Relaxed structures: Ga3PAs2

Biaxial strain was applied to Ga3PAs2 in the (100) plane. Positive strain is tensile. Indices refer to the conventional cell of the ordered crystal (Pmm2). On the cubic axes of the simpler crystal in which P and As aren't told apart, (100) is of the type {110}. The atoms and the rest of the lattice relaxed, so that the only stress is the imposed one.

Ga3PAs2 (Pmm2), +1% biaxial strain in the (100) plane, relaxed in PBEsol (VASP):
{"group": "Pmm2", "cell": {"a": 3.933, "b": 11.972, "c": 5.625}, "sites": [["As", "1b", 0, 0.5, 0.2481], ["As", "1c", 0.5, 0, 0.7476], ["As", "2h", 0.5, 0.3301, 0.7486], ["Ga", "1a", 0, 0, 0.007], ["Ga", "1d", 0.5, 0.5, 0.5054], ["Ga", "2g", 0, 0.3272, 0.006], ["Ga", "2h", 0.5, 0.1654, 0.4889], ["P", "2g", 0, 0.1641, 0.2485]]}

Ga3PAs2 (Pmm2), +2% biaxial strain in the (100) plane, relaxed in PBEsol (VASP):
{"group": "Pmm2", "cell": {"a": 3.914, "b": 12.09, "c": 5.681}, "sites": [["As", "1b", 0, 0.5, 0.2473], ["As", "1c", 0.5, 0, 0.7467], ["As", "2h", 0.5, 0.3302, 0.7477], ["Ga", "1a", 0, 0, 0.0078], ["Ga", "1d", 0.5, 0.5, 0.5062], ["Ga", "2g", 0, 0.3272, 0.0068], ["Ga", "2h", 0.5, 0.1654, 0.4899], ["P", "2g", 0, 0.1641, 0.2476]]}

Ga3PAs2 (Pmm2), +3% biaxial strain in the (100) plane, relaxed in PBEsol (VASP):
{"group": "Pmm2", "cell": {"a": 3.898, "b": 12.209, "c": 5.737}, "sites": [["As", "1b", 0, 0.5, 0.2467], ["As", "1c", 0.5, 0, 0.746], ["As", "2h", 0.5, 0.3302, 0.747], ["Ga", "1a", 0, 0, 0.0084], ["Ga", "1d", 0.5, 0.5, 0.5068], ["Ga", "2g", 0, 0.3271, 0.0074], ["Ga", "2h", 0.5, 0.1654, 0.4907], ["P", "2g", 0, 0.1641, 0.247]]}

Ga3PAs2 (Pmm2), +3% biaxial strain in the (100) plane, other dimensions held, relaxed in PBEsol (VASP):
{"group": "Pmm2", "cell": {"a": 3.951, "b": 12.209, "c": 5.737}, "sites": [["As", "1b", 0, 0.5, 0.2476], ["As", "1c", 0.5, 0, 0.7469], ["As", "2h", 0.5, 0.3302, 0.7479], ["Ga", "1a", 0, 0, 0.0076], ["Ga", "1d", 0.5, 0.5, 0.5058], ["Ga", "2g", 0, 0.3271, 0.0065], ["Ga", "2h", 0.5, 0.1654, 0.4899], ["P", "2g", 0, 0.1641, 0.2477]]}
